Relaxed structures: Zr5ZnSn3

In Zr5ZnSn3, one Zn atom in 4 was replaced by Al, Ga or Au. All runs used one cell of 36 atoms, in which the atoms and the lattice relaxed.

Zr5ZnSn3 (P63/mcm), relaxed in r2SCAN:
{"group": "P6_3/mcm", "cell": {"a": 8.67, "c": 5.896}, "sites": [["Sn", "6g", 0, 0.3853, 0.75], ["Zn", "2b", 0, 0, 0], ["Zr", "4d", "1/3", "2/3", 0], ["Zr", "6g", 0, 0.266, 0.25]]}

Zr5ZnSn3 (P63/mcm), relaxed in PBEsol:
{"group": "P6_3/mcm", "cell": {"a": 8.592, "c": 5.828}, "sites": [["Sn", "6g", 0, 0.3843, 0.75], ["Zn", "2b", 0, 0, 0], ["Zr", "4d", "1/3", "2/3", 0], ["Zr", "6g", 0, 0.2676, 0.25]]}

Zr5ZnSn3 (P63/mcm), relaxed in HSE06:
{"group": "P6_3/mcm", "cell": {"a": 8.644, "c": 5.886}, "sites": [["Sn", "6g", 0, 0.3849, 0.75], ["Zn", "2b", 0, 0, 0], ["Zr", "4d", "1/3", "2/3", 0], ["Zr", "6g", 0, 0.2675, 0.25]]}

Zr5ZnSn3 (P63/mcm), relaxed in HSE03:
{"group": "P6_3/mcm", "cell": {"a": 8.652, "c": 5.89}, "sites": [["Sn", "6g", 0, 0.3847, 0.75], ["Zn", "2b", 0, 0, 0], ["Zr", "4d", "1/3", "2/3", 0], ["Zr", "6g", 0, 0.2678, 0.25]]}

Al substituting for Zn in Zr5ZnSn3 (P63/mcm), 1 in 4, relaxed in r2SCAN:
{"group": "P-31m", "cell": {"a": 8.682, "c": 11.787}, "sites": [["Al", "1a", 0, 0, 0], ["Sn", "6k", 0, 0.385, 0.8749], ["Sn", "6k", 0, 0.3855, 0.3755], ["Zn", "1b", 0, 0, 0.5], ["Zn", "2e", 0, 0, 0.2482], ["Zr", "2c", "1/3", "2/3", 0], ["Zr", "2d", "1/3", "2/3", 0.5], ["Zr", "4h", "1/3", "2/3", 0.2502], ["Zr", "6k", 0, 0.2657, 0.625], ["Zr", "6k", 0, 0.2683, 0.1254]]}

Al substituting for Zn in Zr5ZnSn3 (P63/mcm), 1 in 4, relaxed in PBEsol:
{"group": "P-31m", "cell": {"a": 8.602, "c": 11.657}, "sites": [["Al", "1a", 0, 0, 0], ["Sn", "6k", 0, 0.3841, 0.8749], ["Sn", "6k", 0, 0.3845, 0.3754], ["Zn", "1b", 0, 0, 0.5], ["Zn", "2e", 0, 0, 0.2488], ["Zr", "2c", "1/3", "2/3", 0], ["Zr", "2d", "1/3", "2/3", 0.5], ["Zr", "4h", "1/3", "2/3", 0.2502], ["Zr", "6k", 0, 0.2676, 0.6249], ["Zr", "6k", 0, 0.2697, 0.1257]]}

Al substituting for Zn in Zr5ZnSn3 (P63/mcm), 1 in 4, relaxed in HSE06:
{"group": "P-31m", "cell": {"a": 8.654, "c": 11.762}, "sites": [["Al", "1a", 0, 0, 0], ["Sn", "6k", 0, 0.3849, 0.3753], ["Sn", "6k", 0, 0.3852, 0.8748], ["Zn", "1b", 0, 0, 0.5], ["Zn", "2e", 0, 0, 0.2489], ["Zr", "2c", "1/3", "2/3", 0], ["Zr", "2d", "1/3", "2/3", 0.5], ["Zr", "4h", "1/3", "2/3", 0.2503], ["Zr", "6k", 0, 0.2676, 0.6249], ["Zr", "6k", 0, 0.2688, 0.1248]]}

Ga substituting for Zn in Zr5ZnSn3 (P63/mcm), 1 in 4, relaxed in r2SCAN:
{"group": "P-31m", "cell": {"a": 8.677, "c": 11.787}, "sites": [["Ga", "1a", 0, 0, 0], ["Sn", "6k", 0, 0.3851, 0.3751], ["Sn", "6k", 0, 0.3872, 0.8747], ["Zn", "1b", 0, 0, 0.5], ["Zn", "2e", 0, 0, 0.2513], ["Zr", "2c", "1/3", "2/3", 0], ["Zr", "2d", "1/3", "2/3", 0.5], ["Zr", "4h", "1/3", "2/3", 0.2505], ["Zr", "6k", 0, 0.2649, 0.1243], ["Zr", "6k", 0, 0.2666, 0.625]]}

Ga substituting for Zn in Zr5ZnSn3 (P63/mcm), 1 in 4, relaxed in PBEsol:
{"group": "P-31m", "cell": {"a": 8.597, "c": 11.656}, "sites": [["Ga", "1a", 0, 0, 0], ["Sn", "6k", 0, 0.3841, 0.375], ["Sn", "6k", 0, 0.3861, 0.8747], ["Zn", "1b", 0, 0, 0.5], ["Zn", "2e", 0, 0, 0.2514], ["Zr", "2c", "1/3", "2/3", 0], ["Zr", "2d", "1/3", "2/3", 0.5], ["Zr", "4h", "1/3", "2/3", 0.2504], ["Zr", "6k", 0, 0.2665, 0.1244], ["Zr", "6k", 0, 0.2682, 0.6249]]}

Ga substituting for Zn in Zr5ZnSn3 (P63/mcm), 1 in 4, relaxed in HSE06:
{"group": "P-31m", "cell": {"a": 8.65, "c": 11.763}, "sites": [["Ga", "1a", 0, 0, 0], ["Sn", "6k", 0, 0.3846, 0.3751], ["Sn", "6k", 0, 0.3871, 0.8746], ["Zn", "1b", 0, 0, 0.5], ["Zn", "2e", 0, 0, 0.2511], ["Zr", "2c", "1/3", "2/3", 0], ["Zr", "2d", "1/3", "2/3", 0.5], ["Zr", "4h", "1/3", "2/3", 0.2506], ["Zr", "6k", 0, 0.266, 0.1237], ["Zr", "6k", 0, 0.2682, 0.625]]}

Au substituting for Zn in Zr5ZnSn3 (P63/mcm), 1 in 4, relaxed in r2SCAN:
{"group": "P-31m", "cell": {"a": 8.695, "c": 11.799}, "sites": [["Au", "1a", 0, 0, 0], ["Sn", "6k", 0, 0.3841, 0.8751], ["Sn", "6k", 0, 0.3857, 0.3766], ["Zn", "1b", 0, 0, 0.5], ["Zn", "2e", 0, 0, 0.2491], ["Zr", "2c", "1/3", "2/3", 0], ["Zr", "2d", "1/3", "2/3", 0.5], ["Zr", "4h", "1/3", "2/3", 0.25], ["Zr", "6k", 0, 0.2658, 0.6256], ["Zr", "6k", 0, 0.2718, 0.1285]]}

Au substituting for Zn in Zr5ZnSn3 (P63/mcm), 1 in 4, relaxed in PBEsol:
{"group": "P-31m", "cell": {"a": 8.616, "c": 11.662}, "sites": [["Au", "1a", 0, 0, 0], ["Sn", "6k", 0, 0.383, 0.875], ["Sn", "6k", 0, 0.3848, 0.3765], ["Zn", "1b", 0, 0, 0.5], ["Zn", "2e", 0, 0, 0.2487], ["Zr", "2c", "1/3", "2/3", 0], ["Zr", "2d", "1/3", "2/3", 0.5], ["Zr", "4h", "1/3", "2/3", 0.25], ["Zr", "6k", 0, 0.2674, 0.6255], ["Zr", "6k", 0, 0.2733, 0.1279]]}

Au substituting for Zn in Zr5ZnSn3 (P63/mcm), 1 in 4, relaxed in HSE06:
{"group": "P-31m", "cell": {"a": 8.669, "c": 11.769}, "sites": [["Au", "1a", 0, 0, 0], ["Sn", "6k", 0, 0.3836, 0.875], ["Sn", "6k", 0, 0.3853, 0.3767], ["Zn", "1b", 0, 0, 0.5], ["Zn", "2e", 0, 0, 0.2485], ["Zr", "2c", "1/3", "2/3", 0], ["Zr", "2d", "1/3", "2/3", 0.5], ["Zr", "4h", "1/3", "2/3", 0.2499], ["Zr", "6k", 0, 0.2675, 0.6256], ["Zr", "6k", 0, 0.2733, 0.1282]]}

Au substituting for Zn in Zr5ZnSn3 (P63/mcm), 1 in 4, relaxed in HSE03:
{"group": "P-31m", "cell": {"a": 8.676, "c": 11.78}, "sites": [["Au", "1a", 0, 0, 0], ["Sn", "6k", 0, 0.3834, 0.875], ["Sn", "6k", 0, 0.3851, 0.3766], ["Zn", "1b", 0, 0, 0.5], ["Zn", "2e", 0, 0, 0.2485], ["Zr", "2c", "1/3", "2/3", 0], ["Zr", "2d", "1/3", "2/3", 0.5], ["Zr", "4h", "1/3", "2/3", 0.2499], ["Zr", "6k", 0, 0.2677, 0.6256], ["Zr", "6k", 0, 0.2735, 0.1281]]}
